Relaxed structures: MgSiO3

In MgSiO3, one Mg atom in 8 was replaced by Ti or As. All runs used one cell of 40 atoms, in which the atoms and the lattice relaxed.

Ti substituting for Mg in MgSiO3 (Pnma), 1 in 8, spin-polarized, relaxed in HSE06:
40
Lattice="-4.9156 0 -4.7896 4.9465 0 -4.8215 0 -6.891 0" pbc="T T T"
O 0.191 -1.723 -9.135
O -0.979 -6.557 -8.179
O -0.979 -3.78 -8.179
Ti 0.279 -5.168 -7.16
Mg -0.251 -1.723 -7.15
O -2.599 -5.168 -6.729
O 2.368 -5.168 -6.739
O 0.996 -3.133 -6.283
O 0.996 -0.313 -6.283
O -1.449 -3.078 -5.751
O 3.472 -3.081 -5.766
O -1.449 -0.368 -5.751
O 3.472 -0.365 -5.766
O -0.212 -5.168 -5.157
Mg -2.731 -1.723 -4.859
Mg 2.228 -1.723 -4.869
Si 0.001 -3.44 -4.782
Si 0.001 -0.006 -4.782
Mg -2.214 -5.168 -4.75
Mg 2.771 -5.168 -4.741
O 0.196 -1.723 -4.334
O -3.405 -6.57 -3.898
O 1.486 -6.535 -3.87
O -3.405 -3.767 -3.898
O 1.486 -3.802 -3.87
O -0.97 -6.573 -3.316
O -0.97 -3.763 -3.316
O -2.311 -1.723 -2.869
O 2.634 -1.723 -2.896
Mg 0.278 -5.168 -2.477
Si -2.449 -3.439 -2.405
Si 2.47 -3.437 -2.415
Si -2.449 -0.007 -2.405
Si 2.47 -0.009 -2.415
Mg -0.271 -1.723 -2.344
O 0.997 -3.084 -1.474
O 0.997 -0.362 -1.474
O -0.153 -5.168 -0.493
Si 0.006 -3.443 -0.011
Si 0.006 -0.003 -0.011

Ti substituting for Mg in MgSiO3 (Pnma), 1 in 8, spin-polarized, relaxed in PBEsol:
40
Lattice="-4.9327 0 -4.8066 4.9684 0 -4.8432 0 -6.9131 0" pbc="T T T"
O 0.195 -1.728 -9.164
O -0.969 -6.562 -8.198
O -0.969 -3.807 -8.198
Ti 0.298 -5.185 -7.187
Mg -0.251 -1.728 -7.178
O 2.374 -5.185 -6.76
O -2.618 -5.185 -6.749
O 0.994 -3.151 -6.321
O 0.994 -0.306 -6.321
O -1.457 -3.084 -5.767
O 3.483 -3.09 -5.785
O -1.457 -0.372 -5.767
O 3.483 -0.366 -5.785
O -0.211 -5.185 -5.193
Mg -2.745 -1.728 -4.879
Mg 2.242 -1.728 -4.883
Mg -2.217 -5.185 -4.769
Mg 2.785 -5.185 -4.759
Si 0.002 -3.453 -4.806
Si 0.002 -0.004 -4.806
O 0.205 -1.728 -4.354
O -3.414 -6.585 -3.917
O 1.499 -6.554 -3.892
O -3.414 -3.784 -3.917
O 1.499 -3.815 -3.892
O -0.97 -6.589 -3.326
O -0.97 -3.781 -3.326
O -2.317 -1.728 -2.884
O 2.653 -1.728 -2.911
Mg 0.282 -5.185 -2.487
Si -2.459 -3.451 -2.415
Si 2.483 -3.452 -2.422
Mg -0.27 -1.728 -2.357
Si -2.459 -0.005 -2.415
Si 2.483 -0.005 -2.422
O 0.998 -3.09 -1.483
O 0.998 -0.366 -1.483
O -0.158 -5.185 -0.502
Si 0.006 -6.911 -0.009
Si 0.006 -3.458 -0.009

Ti substituting for Mg in MgSiO3 (Pnma), 1 in 8, spin-polarized, relaxed in r2SCAN:
40
Lattice="-4.926 0 -4.7961 4.958 0 -4.8291 0 -6.9002 0" pbc="T T T"
O 0.194 -1.725 -9.144
O -0.979 -6.562 -8.189
O -0.979 -3.788 -8.189
Ti 0.287 -5.175 -7.171
Mg -0.256 -1.725 -7.16
O -2.605 -5.175 -6.734
O 2.373 -5.175 -6.745
O 0.996 -3.136 -6.296
O 0.996 -0.314 -6.296
O -1.453 -3.08 -5.756
O 3.479 -3.083 -5.773
O -1.453 -0.37 -5.756
O 3.479 -0.368 -5.773
O -0.211 -5.175 -5.166
Mg -2.742 -1.725 -4.867
Mg 2.229 -1.725 -4.877
Mg -2.214 -5.175 -4.755
Si 0 -3.445 -4.788
Si 0 -0.005 -4.788
Mg 2.781 -5.175 -4.747
O 0.198 -1.725 -4.338
O -3.411 -6.576 -3.906
O 1.492 -6.542 -3.878
O -3.411 -3.775 -3.906
O 1.492 -3.808 -3.878
O -0.971 -6.579 -3.318
O -0.971 -3.772 -3.318
O -2.314 -1.725 -2.877
O 2.642 -1.725 -2.904
Mg 0.284 -5.175 -2.481
Si -2.454 -3.443 -2.409
Si 2.476 -3.442 -2.418
Si -2.454 -0.007 -2.409
Si 2.476 -0.008 -2.418
Mg -0.275 -1.725 -2.347
O 0.998 -3.086 -1.479
O 0.998 -0.364 -1.479
O -0.155 -5.175 -0.498
Si 0.006 -3.448 -0.011
Si 0.006 -0.002 -0.011

As substituting for Mg in MgSiO3 (Pnma), 1 in 8, spin-polarized, relaxed in HSE06:
40
Lattice="-4.9407 0 -4.8383 4.9708 0 -4.8695 0 -6.8849 0" pbc="T T T"
O 0.174 -1.721 -9.216
O -1.001 -6.518 -8.291
O -1.001 -3.81 -8.291
As -0.031 -5.164 -7.396
Si 2.492 -6.871 -7.29
Si 2.492 -3.456 -7.29
Mg -0.216 -1.721 -7.19
O -2.674 -5.164 -6.794
O 2.487 -5.164 -6.84
O 1.024 -3.119 -6.311
O 1.024 -0.323 -6.311
O -1.443 -3.106 -5.83
O 3.506 -3.092 -5.805
O 3.506 -0.351 -5.805
O -1.443 -0.337 -5.83
O -0.147 -5.164 -5.008
Mg 2.738 -5.164 -4.862
Mg 2.254 -1.721 -4.924
Mg -2.224 -5.164 -4.799
Si 0.024 -3.442 -4.816
Mg -2.695 -1.721 -4.836
Si 0.024 -0.001 -4.816
O 0.191 -1.721 -4.395
O -3.384 -6.632 -3.974
O -3.384 -3.695 -3.974
O 1.524 -6.567 -3.891
O 1.524 -3.76 -3.891
O -0.963 -6.639 -3.331
O -0.963 -3.688 -3.331
O 2.687 -1.721 -2.915
O -2.348 -1.721 -2.84
Mg 0.206 -5.164 -2.537
Si 2.433 -3.417 -2.416
Mg -0.321 -1.721 -2.403
Si 2.433 -0.026 -2.416
O 1 -3.048 -1.495
O 1 -0.394 -1.495
O -0.114 -5.164 -0.5
Si 0.045 -3.424 -0.06
Si 0.045 -0.019 -0.06

As substituting for Mg in MgSiO3 (Pnma), 1 in 8, spin-polarized, relaxed in PBEsol:
40
Lattice="-4.9581 0 -4.8559 4.9872 0 -4.8861 0 -6.9163 0" pbc="T T T"
O 0.176 -1.729 -9.248
O -1.005 -6.555 -8.318
O -1.005 -3.82 -8.318
As -0.006 -5.187 -7.398
Si 2.499 -6.902 -7.318
Si 2.499 -3.472 -7.318
Mg -0.223 -1.729 -7.224
O 2.487 -5.187 -6.856
O -2.687 -5.187 -6.817
O 1.017 -3.134 -6.344
O 1.017 -0.324 -6.344
O -1.451 -3.116 -5.844
O 3.512 -3.103 -5.826
O 3.512 -0.355 -5.826
O -1.451 -0.342 -5.844
O -0.144 -5.187 -5.043
Mg 2.753 -5.187 -4.868
Mg -2.71 -1.729 -4.86
Mg 2.265 -1.729 -4.934
Mg -2.229 -5.187 -4.817
Si 0.022 -3.455 -4.834
Si 0.022 -0.004 -4.834
O 0.196 -1.729 -4.404
O -3.393 -6.66 -3.992
O -3.393 -3.715 -3.992
O 1.531 -6.595 -3.912
O 1.531 -3.779 -3.912
O -0.966 -6.658 -3.344
O -0.966 -3.716 -3.344
O -2.352 -1.729 -2.858
O 2.695 -1.729 -2.926
Mg 0.211 -5.187 -2.539
Si 2.446 -3.435 -2.425
Mg -0.32 -1.729 -2.404
Si 2.446 -0.023 -2.425
O 1 -3.064 -1.504
O 1 -0.395 -1.504
O -0.121 -5.187 -0.502
Si 0.042 -3.443 -0.055
Si 0.042 -0.015 -0.055

As substituting for Mg in MgSiO3 (Pnma), 1 in 8, spin-polarized, relaxed in r2SCAN:
40
Lattice="-4.9522 0 -4.8474 4.9822 0 -4.8784 0 -6.8976 0" pbc="T T T"
O 0.178 -1.724 -9.232
O -1.004 -6.533 -8.307
O -1.004 -3.813 -8.307
As -0.029 -5.173 -7.409
Si 2.498 -6.884 -7.304
Si 2.498 -3.462 -7.304
Mg -0.222 -1.724 -7.205
O 2.489 -5.173 -6.85
O -2.681 -5.173 -6.802
O 1.027 -3.118 -6.323
O 1.027 -0.33 -6.323
O -1.447 -3.109 -5.838
O 3.514 -3.095 -5.814
O 3.514 -0.354 -5.814
O -1.447 -0.34 -5.838
O -0.147 -5.173 -5.019
Mg 2.749 -5.173 -4.87
Mg 2.254 -1.724 -4.935
Mg -2.225 -5.173 -4.806
Si 0.025 -3.448 -4.824
Mg -2.703 -1.724 -4.846
Si 0.025 -0.001 -4.824
O 0.192 -1.724 -4.397
O -3.391 -6.642 -3.984
O -3.391 -3.705 -3.984
O 1.528 -6.577 -3.898
O 1.528 -3.77 -3.898
O -0.966 -6.648 -3.336
O -0.966 -3.699 -3.336
O -2.351 -1.724 -2.85
O 2.692 -1.724 -2.924
Mg 0.213 -5.173 -2.543
Si 2.437 -3.422 -2.42
Mg -0.325 -1.724 -2.406
Si 2.437 -0.027 -2.42
O 1.001 -3.052 -1.5
O 1.001 -0.397 -1.5
O -0.116 -5.173 -0.506
Si 0.045 -3.429 -0.062
Si 0.045 -0.02 -0.062
